Relaxed structures: GaS

In GaS, a fraction x of the S atoms was replaced by Se. Every composition used one cell of 12 atoms with 6 of these sites, and the atoms and the lattice relaxed.

Ga3SeS2 (P-1), relaxed in rVV10 (our DFT code) (doubtful: it relaxed to a cell whose proportions differ from the given one's by over 8%):
{"group": "P-1", "cell": {"a": 6.45, "b": 6.451, "c": 8.161, "alpha": 97.33, "beta": 98.06, "gamma": 119.99}, "sites": [["Ga", "2i", 0.0541, 0.047, 0.1571], ["Ga", "2i", 0.2853, 0.6148, 0.8425], ["Ga", "2i", 0.3936, 0.7247, 0.1569], ["S", "2i", 0.2323, 0.2357, 0.708], ["S", "2i", 0.4329, 0.0962, 0.2921], ["Se", "2i", 0.108, 0.4378, 0.3117]]}

Ga3SeS2 (P-1), relaxed in LDA (GPAW):
{"group": "P-1", "cell": {"a": 6.27, "b": 6.27, "c": 7.982, "alpha": 97.35, "beta": 97.88, "gamma": 119.99}, "sites": [["Ga", "2i", 0.0535, 0.0473, 0.1566], ["Ga", "2i", 0.2856, 0.615, 0.8429], ["Ga", "2i", 0.3925, 0.7241, 0.1562], ["S", "2i", 0.232, 0.2346, 0.7044], ["S", "2i", 0.4333, 0.0975, 0.2957], ["Se", "2i", 0.1075, 0.4384, 0.313]]}

Ga3SeS2 (P-1), relaxed in HSE06+D3(BJ) (our DFT code):
{"group": "P-1", "cell": {"a": 6.272, "b": 6.273, "c": 7.979, "alpha": 97.33, "beta": 97.91, "gamma": 119.99}, "sites": [["Ga", "2i", 0.054, 0.0471, 0.1578], ["Ga", "2i", 0.2859, 0.6145, 0.8415], ["Ga", "2i", 0.3939, 0.7254, 0.1573], ["S", "2i", 0.2322, 0.2347, 0.7055], ["S", "2i", 0.4327, 0.0968, 0.2946], ["Se", "2i", 0.1074, 0.438, 0.3116]]}

Ga2SeS (P1), relaxed in r2SCAN+D3(BJ) (our DFT code):
12
Lattice="0.0002 6.3649 -0.0192 5.5111 3.1826 -0.0091 -1.8377 -1.0378 -7.9125" pbc="T T T"
Ga 0.034 2.128 -6.693
Ga 3.67 2.186 -6.696
Ga 1.803 5.314 -6.706
S -0.005 0.027 -5.655
S 1.837 3.216 -5.664
Se 3.675 6.397 -5.536
Se 0.004 2.117 -2.387
Se 1.832 5.293 -2.396
S 3.678 8.48 -2.265
Ga 1.873 3.158 -1.207
Ga -0.032 6.346 -1.219
Ga 3.672 6.397 -1.221

Ga2SeS (P1), relaxed in rVV10 (our DFT code) (doubtful: it relaxed to a cell whose proportions differ from the given one's by over 8%):
12
Lattice="0.0002 6.5092 -0.0232 5.6357 3.2548 -0.0114 -1.8789 -1.0563 -7.8993" pbc="T T T"
Ga 0.036 2.182 -6.659
Ga 3.754 2.243 -6.661
Ga 1.844 5.441 -6.674
S -0.005 0.034 -5.605
S 1.879 3.296 -5.616
Se 3.758 6.548 -5.478
Se 0.004 2.163 -2.436
Se 1.873 5.411 -2.447
S 3.761 8.67 -2.304
Ga 1.916 3.228 -1.231
Ga -0.033 6.489 -1.244
Ga 3.755 6.541 -1.247

Ga2SeS (P1), relaxed in LDA (GPAW):
12
Lattice="0.0001 6.3196 -0.0173 5.4723 3.1599 -0.008 -1.8251 -1.0322 -7.7309" pbc="T T T"
Ga 0.032 2.112 -6.519
Ga 3.644 2.166 -6.522
Ga 1.792 5.276 -6.532
S -0.005 0.024 -5.458
S 1.824 3.191 -5.466
Se 3.649 6.348 -5.344
Se 0.004 2.103 -2.396
Se 1.819 5.256 -2.404
S 3.652 8.419 -2.278
Ga 1.858 3.137 -1.198
Ga -0.029 6.303 -1.209
Ga 3.645 6.348 -1.212

Ga2SeS (P1), relaxed in HSE06+D3(BJ) (our DFT code):
12
Lattice="0.0001 6.3236 -0.0176 5.4747 3.1619 -0.0082 -1.8257 -1.0325 -7.7322" pbc="T T T"
Ga 0.037 2.111 -6.51
Ga 3.645 2.173 -6.514
Ga 1.789 5.278 -6.524
S -0.006 0.024 -5.468
S 1.826 3.194 -5.477
Se 3.65 6.354 -5.357
Se 0.005 2.104 -2.387
Se 1.818 5.258 -2.395
S 3.654 8.425 -2.272
Ga 1.864 3.136 -1.205
Ga -0.034 6.305 -1.217
Ga 3.647 6.356 -1.221

Ga6Se5S (Cm), relaxed in r2SCAN+D3(BJ) (our DFT code):
{"group": "Cm", "cell": {"a": 6.469, "b": 11.204, "c": 8.273, "beta": 105.11}, "sites": [["Ga", "2a", 0.2885, 0, 0.8462], ["Ga", "2a", 0.3838, 0, 0.1496], ["Ga", "4b", 0.279, 0.3365, 0.8467], ["Ga", "4b", 0.3831, 0.3336, 0.1503], ["S", "2a", 0.0732, 0.5, 0.7191], ["Se", "2a", 0.0996, 0, 0.2955], ["Se", "4b", 0.0673, 0.1667, 0.7023], ["Se", "4b", 0.098, 0.3333, 0.2955]]}

Ga6Se5S (Cm), relaxed in rVV10 (our DFT code) (doubtful: it relaxed to a cell whose proportions differ from the given one's by over 8%):
{"group": "Cm", "cell": {"a": 6.624, "b": 11.473, "c": 8.269, "beta": 105.48}, "sites": [["Ga", "2a", 0.2876, 0, 0.8429], ["Ga", "2a", 0.3849, 0, 0.1528], ["Ga", "4b", 0.2778, 0.3366, 0.8434], ["Ga", "4b", 0.3841, 0.3337, 0.1534], ["S", "2a", 0.0716, 0.5, 0.714], ["Se", "2a", 0.1018, 0, 0.3018], ["Se", "4b", 0.0651, 0.1667, 0.6956], ["Se", "4b", 0.1, 0.3332, 0.3018]]}

Ga6Se5S (Cm), relaxed in LDA (GPAW):
{"group": "Cm", "cell": {"a": 6.42, "b": 11.119, "c": 8.079, "beta": 105.36}, "sites": [["Ga", "2a", 0.2872, 0, 0.8434], ["Ga", "2a", 0.3849, 0, 0.1524], ["Ga", "4b", 0.2783, 0.3363, 0.844], ["Ga", "4b", 0.384, 0.3337, 0.1531], ["S", "2a", 0.0703, 0.5, 0.7102], ["Se", "2a", 0.1025, 0, 0.3041], ["Se", "4b", 0.0645, 0.1668, 0.6937], ["Se", "4b", 0.1008, 0.3332, 0.3041]]}

Ga6Se5S (Cm), relaxed in HSE06+D3(BJ) (our DFT code):
{"group": "Cm", "cell": {"a": 6.423, "b": 11.125, "c": 8.086, "beta": 105.36}, "sites": [["Ga", "2a", 0.2875, 0, 0.8423], ["Ga", "2a", 0.3851, 0, 0.153], ["Ga", "4b", 0.2776, 0.3367, 0.843], ["Ga", "4b", 0.3843, 0.3337, 0.154], ["S", "2a", 0.0706, 0.5, 0.7111], ["Se", "2a", 0.1025, 0, 0.3032], ["Se", "4b", 0.0649, 0.1668, 0.695], ["Se", "4b", 0.1003, 0.3333, 0.3032]]}

GaSe (C2/m), relaxed in r2SCAN+D3(BJ) (our DFT code):
{"group": "C2/m", "cell": {"a": 6.521, "b": 3.765, "c": 8.306, "beta": 105.16}, "sites": [["Ga", "4i", 0.0504, 0, 0.1511], ["Se", "4i", 0.2352, 0, 0.7056]]}

GaSe (C2/m), relaxed in rVV10 (our DFT code) (doubtful: it relaxed to a cell whose proportions differ from the given one's by over 8%):
{"group": "C2/m", "cell": {"a": 6.683, "b": 3.858, "c": 8.3, "beta": 105.55}, "sites": [["Ga", "4i", 0.0514, 0, 0.1544], ["Se", "4i", 0.2332, 0, 0.6991]]}

GaSe (C2/m), relaxed in LDA (GPAW):
{"group": "C2/m", "cell": {"a": 6.47, "b": 3.735, "c": 8.106, "beta": 105.42}, "sites": [["Ga", "4i", 0.0513, 0, 0.154], ["Se", "4i", 0.2324, 0, 0.6969]]}

GaSe (started in C2/m), relaxed in HSE06+D3(BJ) (our DFT code):
{"group": "R-3m", "cell": {"a": 3.737, "c": 23.474}, "sites": [["Ga", "6c", 0, 0, 0.4484], ["Se", "6c", 0, 0, 0.2674]]}
